Relaxed structures: K2TlVSe4

A uniaxial stress strained K2TlVSe4 along [001]. Positive strain is tensile. The atoms and the rest of the lattice relaxed, so that the only stress is the imposed one.

K2TlVSe4 (I-42m), -2% uniaxial strain along [001], relaxed in HSE06:
{"group": "I-42m", "cell": {"a": 8.039, "c": 7.641}, "sites": [["K", "4c", 0, 0.5, 0], ["Se", "8i", 0.1604, 0.1604, 0.6775], ["Tl", "2a", 0, 0, 0], ["V", "2b", 0, 0, 0.5]]}

K2TlVSe4 (I-42m), -2% uniaxial strain along [001], relaxed in PBEsol:
{"group": "I-42m", "cell": {"a": 7.854, "c": 7.478}, "sites": [["K", "4c", 0, 0.5, 0], ["Se", "8i", 0.1639, 0.1639, 0.6841], ["Tl", "2a", 0, 0, 0], ["V", "2b", 0, 0, 0.5]]}

K2TlVSe4 (I-42m), -2% uniaxial strain along [001], relaxed in r2SCAN:
{"group": "I-42m", "cell": {"a": 7.968, "c": 7.611}, "sites": [["K", "4c", 0, 0.5, 0], ["Se", "8i", 0.1628, 0.1628, 0.6796], ["Tl", "2a", 0, 0, 0], ["V", "2b", 0, 0, 0.5]]}

K2TlVSe4 (I-42m), -1% uniaxial strain along [001], relaxed in HSE06:
{"group": "I-42m", "cell": {"a": 8.027, "c": 7.719}, "sites": [["K", "4c", 0, 0.5, 0], ["Se", "8i", 0.1603, 0.1603, 0.6765], ["Tl", "2a", 0, 0, 0], ["V", "2b", 0, 0, 0.5]]}

K2TlVSe4 (I-42m), -1% uniaxial strain along [001], relaxed in PBEsol:
{"group": "I-42m", "cell": {"a": 7.84, "c": 7.554}, "sites": [["K", "4c", 0, 0.5, 0], ["Se", "8i", 0.1637, 0.1637, 0.6833], ["Tl", "2a", 0, 0, 0], ["V", "2b", 0, 0, 0.5]]}

K2TlVSe4 (I-42m), -1% uniaxial strain along [001], relaxed in r2SCAN:
{"group": "I-42m", "cell": {"a": 7.954, "c": 7.689}, "sites": [["K", "4c", 0, 0.5, 0], ["Se", "8i", 0.1627, 0.1627, 0.6787], ["Tl", "2a", 0, 0, 0], ["V", "2b", 0, 0, 0.5]]}

K2TlVSe4 (I-42m), +1% uniaxial strain along [001], relaxed in HSE06:
{"group": "I-42m", "cell": {"a": 8.002, "c": 7.875}, "sites": [["K", "4c", 0, 0.5, 0], ["Se", "8i", 0.1602, 0.1602, 0.6744], ["Tl", "2a", 0, 0, 0], ["V", "2b", 0, 0, 0.5]]}

K2TlVSe4 (I-42m), +1% uniaxial strain along [001], relaxed in PBEsol:
{"group": "I-42m", "cell": {"a": 7.813, "c": 7.707}, "sites": [["K", "4c", 0, 0.5, 0], ["Se", "8i", 0.1634, 0.1634, 0.6815], ["Tl", "2a", 0, 0, 0], ["V", "2b", 0, 0, 0.5]]}

K2TlVSe4 (I-42m), +1% uniaxial strain along [001], relaxed in r2SCAN:
{"group": "I-42m", "cell": {"a": 7.929, "c": 7.844}, "sites": [["K", "4c", 0, 0.5, 0], ["Se", "8i", 0.1626, 0.1626, 0.6766], ["Tl", "2a", 0, 0, 0], ["V", "2b", 0, 0, 0.5]]}

K2TlVSe4 (I-42m), +2% uniaxial strain along [001], relaxed in HSE06:
{"group": "I-42m", "cell": {"a": 7.992, "c": 7.953}, "sites": [["K", "4c", 0, 0.5, 0], ["Se", "8i", 0.1602, 0.1602, 0.6733], ["Tl", "2a", 0, 0, 0], ["V", "2b", 0, 0, 0.5]]}

K2TlVSe4 (I-42m), +2% uniaxial strain along [001], relaxed in PBEsol:
{"group": "I-42m", "cell": {"a": 7.8, "c": 7.783}, "sites": [["K", "4c", 0, 0.5, 0], ["Se", "8i", 0.1634, 0.1634, 0.6805], ["Tl", "2a", 0, 0, 0], ["V", "2b", 0, 0, 0.5]]}

K2TlVSe4 (I-42m), +2% uniaxial strain along [001], relaxed in r2SCAN:
{"group": "I-42m", "cell": {"a": 7.917, "c": 7.922}, "sites": [["K", "4c", 0, 0.5, 0], ["Se", "8i", 0.1626, 0.1626, 0.6755], ["Tl", "2a", 0, 0, 0], ["V", "2b", 0, 0, 0.5]]}

K2TlVSe4 (I-42m), +2% uniaxial strain along [001], other dimensions held, relaxed in HSE06:
{"group": "I-42m", "cell": {"a": 8.015, "c": 7.953}, "sites": [["K", "4c", 0, 0.5, 0], ["Se", "8i", 0.1598, 0.1598, 0.6732], ["Tl", "2a", 0, 0, 0], ["V", "2b", 0, 0, 0.5]]}

K2TlVSe4 (I-42m), +2% uniaxial strain along [001], other dimensions held, relaxed in PBEsol:
{"group": "I-42m", "cell": {"a": 7.826, "c": 7.783}, "sites": [["K", "4c", 0, 0.5, 0], ["Se", "8i", 0.163, 0.163, 0.6803], ["Tl", "2a", 0, 0, 0], ["V", "2b", 0, 0, 0.5]]}

K2TlVSe4 (I-42m), +2% uniaxial strain along [001], other dimensions held, relaxed in r2SCAN:
{"group": "I-42m", "cell": {"a": 7.942, "c": 7.922}, "sites": [["K", "4c", 0, 0.5, 0], ["Se", "8i", 0.1622, 0.1622, 0.6754], ["Tl", "2a", 0, 0, 0], ["V", "2b", 0, 0, 0.5]]}
